Relaxed structures: Y4Ni2InSn4

One point defect at a time was put into Y4Ni2InSn4: Y vacancy (16-fold site); Sn vacancy (3-fold site); In interstitial. The perfect cell has 33 atoms. Its lattice was held, and the atoms relaxed.

Y4Ni2InSn4 (P-1), relaxed in r2SCAN:
{"group": "P-1", "cell": {"a": 4.541, "b": 7.409, "c": 8.331, "alpha": 71.42, "beta": 74.18, "gamma": 90.0}, "sites": [["In", "1a", 0, 0, 0], ["Ni", "2i", 0.2216, 0.6486, 0.5573], ["Sn", "2i", 0.07, 0.6756, 0.8596], ["Sn", "2i", 0.2032, 0.2769, 0.5933], ["Y", "2i", 0.345, 0.0467, 0.3103], ["Y", "2i", 0.4084, 0.6061, 0.1838]]}

Y4Ni2InSn4 (P-1), relaxed in PBEsol:
{"group": "P-1", "cell": {"a": 4.508, "b": 7.344, "c": 8.229, "alpha": 108.74, "beta": 105.9, "gamma": 90.0}, "sites": [["In", "1a", 0, 0, 0], ["Ni", "2i", 0.2219, 0.646, 0.4448], ["Sn", "2i", 0.0712, 0.6766, 0.1416], ["Sn", "2i", 0.2027, 0.2749, 0.4047], ["Y", "2i", 0.3438, 0.0458, 0.6881], ["Y", "2i", 0.4086, 0.6065, 0.818]]}

Y4Ni2InSn4 (P-1), relaxed in r2SCAN+rVV10:
{"group": "P-1", "cell": {"a": 4.525, "b": 7.377, "c": 8.295, "alpha": 71.38, "beta": 74.17, "gamma": 90.0}, "sites": [["In", "1a", 0, 0, 0], ["Ni", "2i", 0.2212, 0.6486, 0.5573], ["Sn", "2i", 0.0703, 0.6759, 0.8597], ["Sn", "2i", 0.2032, 0.2768, 0.5937], ["Y", "2i", 0.3445, 0.0466, 0.3108], ["Y", "2i", 0.4083, 0.6067, 0.183]]}

A neutral Y vacancy (16-fold site) in Y4Ni2InSn4 (P-1), 33-atom cell, relaxed in r2SCAN:
32
Lattice="-2.4525 -4.5412 6.9912 5.5631 2.2706 6.9899 -8.0156 6.8117 0.0012" pbc="T T T"
Y -2.59 2.305 0.321
Sn -1.924 0.002 2.226
Ni -4.468 4.443 2.378
Y -7.51 4.554 2.742
Y 0.513 2.275 2.778
Y -2.972 2.26 4.201
Ni -6.016 2.336 4.515
Ni 1.856 0.02 4.588
Sn -0.607 -0.005 4.723
Sn -0.521 4.536 4.749
Sn -5.079 -0.003 5.038
Sn 3.107 2.18 5.004
Sn -4.97 4.625 4.968
Y 0.192 2.236 6.63
Y -7.849 4.56 6.665
In -2.493 -0.01 7.042
In -10.4 2.279 7.029
In -2.449 4.559 7.037
Y -5.024 2.297 7.257
Y -4.969 6.76 7.303
Sn 0.104 0.042 8.909
Sn 0.084 4.477 8.895
Sn -7.805 2.279 9.049
Ni 1.127 -2.18 9.382
Sn -4.452 0.121 9.351
Sn -4.425 4.425 9.352
Ni 1.165 2.265 9.471
Y -2.012 2.252 9.756
Y 2.596 0.013 11.194
Ni -0.459 -0.092 11.532
Sn -2.949 4.559 11.717
Y -2.351 2.288 13.678

A neutral Y vacancy (16-fold site) in Y4Ni2InSn4 (P-1), 33-atom cell, relaxed in PBEsol:
32
Lattice="-2.4369 -4.5077 6.9274 5.4775 2.2538 6.9085 -7.9144 6.7615 0.0189" pbc="T T T"
Y -2.568 2.292 0.318
Sn -1.905 0.004 2.195
Ni -4.439 4.4 2.378
Y -7.433 4.519 2.733
Y 0.489 2.258 2.757
Y -2.931 2.243 4.16
Ni -5.916 2.325 4.45
Ni 1.827 0.025 4.554
Sn -0.622 -0.01 4.688
Sn -0.518 4.51 4.713
Sn -4.895 4.604 4.938
Sn -5.02 -0.007 5.003
Sn 3.092 2.153 4.966
Y 0.193 2.217 6.559
Y -7.756 4.524 6.625
In -2.487 -0.01 6.978
In -10.275 2.27 6.987
In -2.444 4.53 6.972
Y -4.986 2.282 7.168
Y -4.953 6.704 7.257
Sn 0.06 0.046 8.804
Sn 0.049 4.437 8.778
Sn -7.729 2.262 8.985
Ni 1.069 -2.155 9.306
Sn -4.426 0.141 9.264
Sn -4.399 4.367 9.27
Ni 1.113 2.247 9.38
Y -2.009 2.237 9.656
Y 2.549 0.013 11.076
Ni -0.452 -0.102 11.399
Sn -2.921 4.523 11.615
Y -2.337 2.275 13.56

A neutral Y vacancy (16-fold site) in Y4Ni2InSn4 (P-1), 33-atom cell, relaxed in r2SCAN+rVV10:
32
Lattice="-2.4445 -4.5255 6.9607 5.5355 2.2627 6.9561 -7.9801 6.7882 0.0046" pbc="T T T"
Y -2.58 2.297 0.321
Sn -1.914 0.002 2.214
Ni -4.451 4.427 2.371
Y -7.482 4.537 2.73
Y 0.506 2.269 2.762
Y -2.955 2.251 4.188
Ni -5.99 2.331 4.491
Ni 1.847 0.02 4.568
Sn -0.608 -0.005 4.705
Sn -0.523 4.522 4.73
Sn -4.941 4.613 4.949
Sn -5.058 -0.004 5.017
Sn 3.101 2.168 4.984
Y 0.194 2.229 6.598
Y -7.813 4.543 6.638
In -2.486 -0.009 7.011
In -10.358 2.273 7
In -2.443 4.542 7.006
Y -5.009 2.289 7.222
Y -4.954 6.736 7.275
Sn 0.097 0.044 8.865
Sn 0.078 4.461 8.851
Sn -7.775 2.271 9.013
Ni 1.114 -2.171 9.345
Sn -4.437 0.125 9.311
Sn -4.413 4.403 9.313
Ni 1.157 2.258 9.428
Y -2.008 2.245 9.708
Y 2.583 0.014 11.148
Ni -0.459 -0.096 11.476
Sn -2.942 4.542 11.667
Y -2.345 2.281 13.618

A neutral Sn vacancy (3-fold site) in Y4Ni2InSn4 (P-1), 33-atom cell, relaxed in r2SCAN:
32
Lattice="-2.4525 -4.5412 6.9912 5.5631 2.2706 6.9899 -8.0156 6.8117 0.0012" pbc="T T T"
Y -2.599 2.191 0.337
Sn -1.893 -0.027 2.377
Ni -4.565 4.779 2.48
Y 0.522 2.237 2.742
Y -7.472 4.587 2.701
Ni -5.727 6.822 3.668
Y -2.939 2.265 4.294
Ni -6.063 2.274 4.634
Sn -0.532 4.57 4.716
Sn -0.194 -0.039 4.781
Sn -5.037 -0.008 5.098
Sn 2.929 2.214 5.094
Sn -5.134 4.614 5.088
Y 0.053 2.334 6.743
Y -7.917 4.378 6.834
In -2.421 -0.035 7
In -2.471 4.601 6.993
In -2.486 9.018 6.984
Y 2.885 0.031 7.302
Y -4.946 2.311 7.294
Sn 0.142 -0.043 8.956
Sn 0.162 4.603 9.001
Sn -4.464 -0.013 9.245
Sn -4.476 4.586 9.258
Ni 0.997 -2.466 9.497
Ni 1.142 2.272 9.507
Y -1.941 2.275 9.751
Y -5.438 2.268 11.145
Y 2.612 0.009 11.291
Ni -0.478 -0.012 11.556
Sn -3.004 4.543 11.688
Y -2.281 2.332 13.739

A neutral Sn vacancy (3-fold site) in Y4Ni2InSn4 (P-1), 33-atom cell, relaxed in PBEsol:
32
Lattice="-2.4369 -4.5077 6.9274 5.4775 2.2538 6.9085 -7.9144 6.7615 0.0189" pbc="T T T"
Y -2.576 2.151 0.339
Sn -1.857 -0.034 2.38
Ni -4.509 4.769 2.443
Y 0.482 2.232 2.716
Y -7.405 4.539 2.683
Ni -5.657 6.772 3.547
Y -2.902 2.253 4.269
Ni -5.982 2.262 4.605
Sn -0.548 4.549 4.679
Sn -0.129 -0.046 4.77
Sn 2.871 2.179 5.018
Sn -5.093 4.6 5.036
Sn -4.97 -0.01 5.053
Y 0.03 2.333 6.693
Y -7.841 4.323 6.811
In -2.397 -0.034 6.923
In -2.466 4.574 6.928
In -2.474 8.933 6.933
Y 2.796 0.039 7.223
Y -4.928 2.303 7.238
Sn 0.108 -0.046 8.898
Sn 0.141 4.582 8.927
Sn -4.422 -0.021 9.144
Sn -4.434 4.568 9.17
Ni 0.97 -2.461 9.382
Ni 1.109 2.258 9.385
Y -1.95 2.264 9.651
Y -5.38 2.252 11.048
Y 2.566 0.004 11.191
Ni -0.498 -0.02 11.473
Sn -2.993 4.503 11.591
Y -2.263 2.316 13.615

A neutral Sn vacancy (3-fold site) in Y4Ni2InSn4 (P-1), 33-atom cell, relaxed in r2SCAN+rVV10:
32
Lattice="-2.4445 -4.5255 6.9607 5.5355 2.2627 6.9561 -7.9801 6.7882 0.0046" pbc="T T T"
Y -2.59 2.179 0.339
Sn -1.879 -0.029 2.372
Ni -4.54 4.772 2.46
Y 0.51 2.232 2.726
Y -7.447 4.567 2.686
Ni -5.699 6.799 3.621
Y -2.923 2.258 4.285
Ni -6.039 2.267 4.618
Sn -0.536 4.558 4.699
Sn -0.179 -0.042 4.768
Sn -5.013 -0.007 5.076
Sn 2.912 2.204 5.063
Sn -5.116 4.602 5.063
Y 0.05 2.329 6.716
Y -7.888 4.354 6.813
In -2.413 -0.034 6.968
In -2.467 4.585 6.962
In -2.484 8.982 6.953
Y 2.857 0.032 7.266
Y -4.942 2.305 7.27
Sn 0.133 -0.044 8.924
Sn 0.158 4.59 8.967
Sn -4.443 -0.014 9.204
Sn -4.456 4.575 9.218
Ni 0.995 -2.464 9.445
Ni 1.138 2.264 9.457
Y -1.94 2.269 9.702
Y -5.411 2.26 11.106
Y 2.601 0.009 11.248
Ni -0.484 -0.013 11.513
Sn -2.998 4.525 11.64
Y -2.272 2.326 13.68

A neutral In interstitial in Y4Ni2InSn4 (P-1), 33-atom cell, relaxed in r2SCAN:
{"group": "P-1", "cell": {"a": 8.69, "b": 9.218, "c": 10.519, "alpha": 72.52, "beta": 82.92, "gamma": 71.88}, "sites": [["In", "2i", 0.1529, 0.3423, 0.1563], ["In", "2i", 0.3924, 0.1077, 0.3911], ["Ni", "2i", 0.0646, 0.1045, 0.8265], ["Ni", "2i", 0.2907, 0.5677, 0.4933], ["Ni", "2i", 0.3857, 0.7702, 0.1657], ["Sn", "2i", 0.1217, 0.7114, 0.6538], ["Sn", "2i", 0.1493, 0.6303, 0.2712], ["Sn", "2i", 0.1748, 0.0342, 0.0579], ["Sn", "2i", 0.2392, 0.9644, 0.6638], ["Sn", "2i", 0.4499, 0.3697, 0.9972], ["Sn", "2i", 0.4804, 0.2865, 0.609], ["Y", "2i", 0.1268, 0.3223, 0.5125], ["Y", "2i", 0.1497, 0.9344, 0.365], ["Y", "2i", 0.1723, 0.7277, 0.957], ["Y", "2i", 0.1884, 0.3625, 0.8284], ["Y", "2i", 0.4684, 0.982, 0.856], ["Y", "2i", 0.495, 0.5875, 0.708]]}

A neutral In interstitial in Y4Ni2InSn4 (P-1), 33-atom cell, relaxed in PBEsol:
{"group": "P-1", "cell": {"a": 8.617, "b": 9.1, "c": 10.409, "alpha": 72.82, "beta": 82.92, "gamma": 71.91}, "sites": [["In", "2i", 0.152, 0.343, 0.1555], ["In", "2i", 0.3914, 0.1086, 0.3902], ["Ni", "2i", 0.0637, 0.105, 0.8269], ["Ni", "2i", 0.2948, 0.5668, 0.4913], ["Ni", "2i", 0.3847, 0.7701, 0.1681], ["Sn", "2i", 0.1207, 0.7097, 0.6533], ["Sn", "2i", 0.1506, 0.6286, 0.2704], ["Sn", "2i", 0.1739, 0.0342, 0.0592], ["Sn", "2i", 0.2401, 0.9641, 0.6633], ["Sn", "2i", 0.4501, 0.3683, 0.9979], ["Sn", "2i", 0.4801, 0.2829, 0.6079], ["Y", "2i", 0.1261, 0.3229, 0.5141], ["Y", "2i", 0.1477, 0.9347, 0.3662], ["Y", "2i", 0.1727, 0.7269, 0.9561], ["Y", "2i", 0.1883, 0.3614, 0.829], ["Y", "2i", 0.4667, 0.983, 0.8569], ["Y", "2i", 0.4928, 0.5874, 0.7093]]}

A neutral In interstitial in Y4Ni2InSn4 (P-1), 33-atom cell, relaxed in r2SCAN+rVV10:
{"group": "P-1", "cell": {"a": 8.655, "b": 9.173, "c": 10.477, "alpha": 72.57, "beta": 82.92, "gamma": 71.91}, "sites": [["In", "2i", 0.1531, 0.342, 0.1565], ["In", "2i", 0.3923, 0.1074, 0.3912], ["Ni", "2i", 0.0646, 0.1045, 0.8265], ["Ni", "2i", 0.2909, 0.5673, 0.4934], ["Ni", "2i", 0.3857, 0.7701, 0.1659], ["Sn", "2i", 0.1213, 0.7113, 0.6539], ["Sn", "2i", 0.1497, 0.6299, 0.271], ["Sn", "2i", 0.1746, 0.0343, 0.0582], ["Sn", "2i", 0.2397, 0.9644, 0.6636], ["Sn", "2i", 0.4498, 0.3695, 0.9975], ["Sn", "2i", 0.4807, 0.2857, 0.6087], ["Y", "2i", 0.1266, 0.3226, 0.5127], ["Y", "2i", 0.1491, 0.9346, 0.3653], ["Y", "2i", 0.1722, 0.7272, 0.9568], ["Y", "2i", 0.1886, 0.3623, 0.8283], ["Y", "2i", 0.4682, 0.982, 0.8563], ["Y", "2i", 0.4946, 0.5878, 0.7083]]}
